Relaxed structures: La4SnPbO10

A uniaxial stress strained La4SnPbO10 along [010]. Positive strain is tensile. Indices refer to the conventional cell of the ordered crystal (P2/m). The atoms and the rest of the lattice relaxed, so that the only stress is the imposed one.

La4SnPbO10 (P2/m), relaxed in r2SCAN+rVV10:
{"group": "P2/m", "cell": {"a": 6.562, "b": 3.429, "c": 9.78, "beta": 90.93}, "sites": [["La", "2m", 0.0565, 0, 0.3359], ["La", "2m", 0.4471, 0, 0.8299], ["O", "1e", 0.5, 0.5, 0], ["O", "1f", 0, 0.5, 0.5], ["O", "2m", 0.1763, 0, 0.0827], ["O", "2m", 0.3304, 0, 0.5705], ["O", "2n", 0.1538, 0.5, 0.8027], ["O", "2n", 0.353, 0.5, 0.3118], ["Pb", "1b", 0, 0.5, 0], ["Sn", "1h", 0.5, 0.5, 0.5]]}

La4SnPbO10 (P2/m), +1.5% uniaxial strain along [010], relaxed in HSE06:
{"group": "P2/m", "cell": {"a": 6.558, "b": 3.467, "c": 9.736, "beta": 91.02}, "sites": [["La", "2m", 0.0549, 0, 0.3359], ["La", "2m", 0.4494, 0, 0.8299], ["O", "1e", 0.5, 0.5, 0], ["O", "1f", 0, 0.5, 0.5], ["O", "2m", 0.1726, 0, 0.0839], ["O", "2m", 0.3325, 0, 0.5716], ["O", "2n", 0.1531, 0.5, 0.8047], ["O", "2n", 0.3531, 0.5, 0.3125], ["Pb", "1b", 0, 0.5, 0], ["Sn", "1h", 0.5, 0.5, 0.5]]}

La4SnPbO10 (P2/m), +1.5% uniaxial strain along [010], relaxed in PBEsol:
{"group": "P2/m", "cell": {"a": 6.503, "b": 3.474, "c": 9.701, "beta": 90.89}, "sites": [["La", "2m", 0.0569, 0, 0.3365], ["La", "2m", 0.4464, 0, 0.8306], ["O", "1e", 0.5, 0.5, 0], ["O", "1f", 0, 0.5, 0.5], ["O", "2m", 0.1783, 0, 0.0831], ["O", "2m", 0.3279, 0, 0.5708], ["O", "2n", 0.1538, 0.5, 0.8006], ["O", "2n", 0.3533, 0.5, 0.3096], ["Pb", "1b", 0, 0.5, 0], ["Sn", "1h", 0.5, 0.5, 0.5]]}

La4SnPbO10 (P2/m), +1.5% uniaxial strain along [010], relaxed in r2SCAN:
{"group": "P2/m", "cell": {"a": 6.567, "b": 3.486, "c": 9.762, "beta": 90.96}, "sites": [["La", "2m", 0.0567, 0, 0.3364], ["La", "2m", 0.4472, 0, 0.8303], ["O", "1e", 0.5, 0.5, 0], ["O", "1f", 0, 0.5, 0.5], ["O", "2m", 0.1758, 0, 0.0828], ["O", "2m", 0.3306, 0, 0.5704], ["O", "2n", 0.1526, 0.5, 0.8028], ["O", "2n", 0.3544, 0.5, 0.3118], ["Pb", "1b", 0, 0.5, 0], ["Sn", "1h", 0.5, 0.5, 0.5]]}

La4SnPbO10 (P2/m), +1.5% uniaxial strain along [010], relaxed in r2SCAN+rVV10:
{"group": "P2/m", "cell": {"a": 6.529, "b": 3.481, "c": 9.726, "beta": 90.87}, "sites": [["La", "2m", 0.0576, 0, 0.3364], ["La", "2m", 0.4458, 0, 0.8306], ["O", "1e", 0.5, 0.5, 0], ["O", "1f", 0, 0.5, 0.5], ["O", "2m", 0.1771, 0, 0.0818], ["O", "2m", 0.3295, 0, 0.5701], ["O", "2n", 0.1522, 0.5, 0.8021], ["O", "2n", 0.3546, 0.5, 0.3111], ["Pb", "1b", 0, 0.5, 0], ["Sn", "1h", 0.5, 0.5, 0.5]]}

La4SnPbO10 (P2/m), +3% uniaxial strain along [010], relaxed in HSE06:
{"group": "P2/m", "cell": {"a": 6.527, "b": 3.518, "c": 9.683, "beta": 90.97}, "sites": [["La", "2m", 0.0561, 0, 0.3364], ["La", "2m", 0.4483, 0, 0.8306], ["O", "1e", 0.5, 0.5, 0], ["O", "1f", 0, 0.5, 0.5], ["O", "2m", 0.1736, 0, 0.0833], ["O", "2m", 0.3314, 0, 0.5713], ["O", "2n", 0.1513, 0.5, 0.8043], ["O", "2n", 0.3548, 0.5, 0.312], ["Pb", "1b", 0, 0.5, 0], ["Sn", "1h", 0.5, 0.5, 0.5]]}

La4SnPbO10 (P2/m), +3% uniaxial strain along [010], relaxed in PBEsol:
{"group": "P2/m", "cell": {"a": 6.47, "b": 3.525, "c": 9.647, "beta": 90.83}, "sites": [["La", "2m", 0.0581, 0, 0.337], ["La", "2m", 0.4451, 0, 0.8313], ["O", "1e", 0.5, 0.5, 0], ["O", "1f", 0, 0.5, 0.5], ["O", "2m", 0.1791, 0, 0.0823], ["O", "2m", 0.327, 0, 0.5705], ["O", "2n", 0.1522, 0.5, 0.7999], ["O", "2n", 0.3549, 0.5, 0.309], ["Pb", "1b", 0, 0.5, 0], ["Sn", "1h", 0.5, 0.5, 0.5]]}

La4SnPbO10 (P2/m), +3% uniaxial strain along [010], relaxed in r2SCAN:
{"group": "P2/m", "cell": {"a": 6.535, "b": 3.538, "c": 9.709, "beta": 90.9}, "sites": [["La", "2m", 0.0578, 0, 0.3368], ["La", "2m", 0.446, 0, 0.831], ["O", "1e", 0.5, 0.5, 0], ["O", "1f", 0, 0.5, 0.5], ["O", "2m", 0.1767, 0, 0.0821], ["O", "2m", 0.3296, 0, 0.5701], ["O", "2n", 0.1509, 0.5, 0.8022], ["O", "2n", 0.356, 0.5, 0.3112], ["Pb", "1b", 0, 0.5, 0], ["Sn", "1h", 0.5, 0.5, 0.5]]}

La4SnPbO10 (P2/m), +3% uniaxial strain along [010], relaxed in r2SCAN+rVV10:
{"group": "P2/m", "cell": {"a": 6.497, "b": 3.532, "c": 9.673, "beta": 90.81}, "sites": [["La", "2m", 0.0587, 0, 0.3368], ["La", "2m", 0.4447, 0, 0.8312], ["O", "1e", 0.5, 0.5, 0], ["O", "1f", 0, 0.5, 0.5], ["O", "2m", 0.1779, 0, 0.0811], ["O", "2m", 0.3286, 0, 0.5699], ["O", "2n", 0.1507, 0.5, 0.8015], ["O", "2n", 0.3562, 0.5, 0.3106], ["Pb", "1b", 0, 0.5, 0], ["Sn", "1h", 0.5, 0.5, 0.5]]}

La4SnPbO10 (P2/m), +4.5% uniaxial strain along [010], relaxed in HSE06:
{"group": "P2/m", "cell": {"a": 6.496, "b": 3.569, "c": 9.631, "beta": 90.91}, "sites": [["La", "2m", 0.0571, 0, 0.3369], ["La", "2m", 0.4473, 0, 0.8313], ["O", "1e", 0.5, 0.5, 0], ["O", "1f", 0, 0.5, 0.5], ["O", "2m", 0.1745, 0, 0.0829], ["O", "2m", 0.3303, 0, 0.5712], ["O", "2n", 0.1496, 0.5, 0.8039], ["O", "2n", 0.3566, 0.5, 0.3115], ["Pb", "1b", 0, 0.5, 0], ["Sn", "1h", 0.5, 0.5, 0.5]]}

La4SnPbO10 (P2/m), +4.5% uniaxial strain along [010], relaxed in PBEsol:
{"group": "P2/m", "cell": {"a": 6.438, "b": 3.577, "c": 9.596, "beta": 90.77}, "sites": [["La", "2m", 0.0591, 0, 0.3375], ["La", "2m", 0.444, 0, 0.8319], ["O", "1e", 0.5, 0.5, 0], ["O", "1f", 0, 0.5, 0.5], ["O", "2m", 0.1799, 0, 0.0818], ["O", "2m", 0.3262, 0, 0.5704], ["O", "2n", 0.1507, 0.5, 0.7994], ["O", "2n", 0.3565, 0.5, 0.3085], ["Pb", "1b", 0, 0.5, 0], ["Sn", "1h", 0.5, 0.5, 0.5]]}

La4SnPbO10 (P2/m), +4.5% uniaxial strain along [010], relaxed in r2SCAN:
{"group": "P2/m", "cell": {"a": 6.503, "b": 3.589, "c": 9.658, "beta": 90.85}, "sites": [["La", "2m", 0.0588, 0, 0.3373], ["La", "2m", 0.445, 0, 0.8316], ["O", "1e", 0.5, 0.5, 0], ["O", "1f", 0, 0.5, 0.5], ["O", "2m", 0.1775, 0, 0.0817], ["O", "2m", 0.3287, 0, 0.5701], ["O", "2n", 0.1494, 0.5, 0.8018], ["O", "2n", 0.3576, 0.5, 0.3108], ["Pb", "1b", 0, 0.5, 0], ["Sn", "1h", 0.5, 0.5, 0.5]]}

La4SnPbO10 (P2/m), +4.5% uniaxial strain along [010], relaxed in r2SCAN+rVV10:
{"group": "P2/m", "cell": {"a": 6.464, "b": 3.584, "c": 9.622, "beta": 90.76}, "sites": [["La", "2m", 0.0596, 0, 0.3372], ["La", "2m", 0.4436, 0, 0.8319], ["O", "1e", 0.5, 0.5, 0], ["O", "1f", 0, 0.5, 0.5], ["O", "2m", 0.1786, 0, 0.0807], ["O", "2m", 0.3277, 0, 0.5698], ["O", "2n", 0.1492, 0.5, 0.801], ["O", "2n", 0.3577, 0.5, 0.3101], ["Pb", "1b", 0, 0.5, 0], ["Sn", "1h", 0.5, 0.5, 0.5]]}

La4SnPbO10 (P2/m), +4.5% uniaxial strain along [010], other dimensions held, relaxed in HSE06:
{"group": "P2/m", "cell": {"a": 6.588, "b": 3.569, "c": 9.79, "beta": 91.06}, "sites": [["La", "2m", 0.0526, 0, 0.3366], ["La", "2m", 0.4526, 0, 0.8303], ["O", "1e", 0.5, 0.5, 0], ["O", "1f", 0, 0.5, 0.5], ["O", "2m", 0.1705, 0, 0.086], ["O", "2m", 0.3335, 0, 0.5727], ["O", "2n", 0.1514, 0.5, 0.806], ["O", "2n", 0.355, 0.5, 0.3136], ["Pb", "1b", 0, 0.5, 0], ["Sn", "1h", 0.5, 0.5, 0.5]]}

La4SnPbO10 (P2/m), +4.5% uniaxial strain along [010], other dimensions held, relaxed in PBEsol:
{"group": "P2/m", "cell": {"a": 6.536, "b": 3.577, "c": 9.757, "beta": 90.95}, "sites": [["La", "2m", 0.0549, 0, 0.3374], ["La", "2m", 0.449, 0, 0.831], ["O", "1e", 0.5, 0.5, 0], ["O", "1f", 0, 0.5, 0.5], ["O", "2m", 0.1761, 0, 0.085], ["O", "2m", 0.3289, 0, 0.5716], ["O", "2n", 0.1524, 0.5, 0.8015], ["O", "2n", 0.3551, 0.5, 0.3105], ["Pb", "1b", 0, 0.5, 0], ["Sn", "1h", 0.5, 0.5, 0.5]]}

La4SnPbO10 (P2/m), +4.5% uniaxial strain along [010], other dimensions held, relaxed in r2SCAN:
{"group": "P2/m", "cell": {"a": 6.599, "b": 3.589, "c": 9.816, "beta": 91.02}, "sites": [["La", "2m", 0.055, 0, 0.3372], ["La", "2m", 0.4497, 0, 0.8307], ["O", "1e", 0.5, 0.5, 0], ["O", "1f", 0, 0.5, 0.5], ["O", "2m", 0.1739, 0, 0.0847], ["O", "2m", 0.3314, 0, 0.5712], ["O", "2n", 0.151, 0.5, 0.8037], ["O", "2n", 0.3563, 0.5, 0.3127], ["Pb", "1b", 0, 0.5, 0], ["Sn", "1h", 0.5, 0.5, 0.5]]}

La4SnPbO10 (P2/m), +4.5% uniaxial strain along [010], other dimensions held, relaxed in r2SCAN+rVV10:
{"group": "P2/m", "cell": {"a": 6.562, "b": 3.584, "c": 9.78, "beta": 90.94}, "sites": [["La", "2m", 0.0564, 0, 0.3373], ["La", "2m", 0.4477, 0, 0.8311], ["O", "1e", 0.5, 0.5, 0], ["O", "1f", 0, 0.5, 0.5], ["O", "2m", 0.1754, 0, 0.0833], ["O", "2m", 0.3301, 0, 0.5706], ["O", "2n", 0.1506, 0.5, 0.803], ["O", "2n", 0.3566, 0.5, 0.312], ["Pb", "1b", 0, 0.5, 0], ["Sn", "1h", 0.5, 0.5, 0.5]]}
